Crystal record: TaNbV2C2 (P3m1)

This crystal was modelled from TaNbMo2C2 (P3m1; itself made from Nb2C by substitution) by replacing Mo by V.

How was it computed?
Our DFT code relaxed the cell in r2SCAN, with our DFT code's soft PAW datasets, plane waves to 500 eV, Gaussian smearing of 0.1 eV. A copy was also relaxed with PBEsol (our DFT code).

Computing times, on virtual CPUs of a shared AMD EPYC server
Method | k-points | One run
r2SCAN (our DFT code) | 13×13×4 | 44 s on 1 CPU
PBEsol (our DFT code) | 13×13×4 | 26 s on 1 CPU
r2SCAN-L (VASP) | 13×13×4 | not given
TPSS (VASP) | 13×13×4 | not given
HSE06 (our DFT code) | 11×11×3 | 83 s on 2 CPUs
One run is the wall time to compute the 6-atom cell from scratch, at fixed geometry with those k-points, plus any analysis of its bands, orbitals and charges, which differs between methods.

The formation energy's elemental references include diamond-cubic C. The plasma energy is the unscreened one, from the bands' slopes on the Fermi surface, which was sampled on a fine grid of its own, and not on the k-mesh. It is not the plasmon's energy, which is shifted by transitions between bands. Among metals that have been measured, Drude fits to optical data mostly come within 10% of such values for simple and noble metals. They are up to about 40% lower for transition metals and their compounds, and lower still for strongly correlated ones. The mean over directions is a root mean square. Spin-orbit coupling can matter with Ta: in tests on metals with 5d elements, it lowered the plasma energy by 5% typically and 17% at most. The resistivity is only the part that phonons cause in a perfect, ordered crystal, by the Boltzmann equation with harmonic phonons and no thermal expansion. In tests, half of 74 compounds measured 1.1 to 2 times r2SCAN's value, or 1.2 to 2.1 times PBEsol's, in part from their defects. A quarter measured more, carbides often several times as much, and a few about a third less than was computed. Spin-orbit coupling is left out, and can matter with Ta: in tests with Ta, W, Re, Ir and Pt, leaving it out put the resistivity 4 to 36% low. The mean over directions is the inverse of the mean conductivity, and is near a polycrystal's value.

Where are the atoms?
The crystal is trigonal (P3m1). Its primitive cell in POSCAR format:
TaNbV2C2
1.0
3.0136 0 0
-1.5068 2.6099 0
0 0 9.4801
C Nb V Ta
2 1 2 1
Direct
0.3333 0.6667 0.0072
0.3333 0.6667 0.5096
0 0 0.3704
0.6667 0.3333 0.1209
0.6667 0.3333 0.6224
0 0 0.8696

What is known of its stability?
At 0 K, r2SCAN finds no imaginary vibration in a supercell of 300 atoms.

What does the calculation predict?
Method | Formation energy (eV/atom) | Volume per atom (Å³) | Resistivity from phonons at 300 K (mean over directions), in μΩ cm | Drude plasma energy (mean over directions), in eV
r2SCAN | −0.580 | 12.43 | 25.7 | 2.80
PBEsol | −0.518 | 12.21 | 33.9 | 2.56

It has no band gap in r2SCAN, and the states at the Fermi level are mainly V d.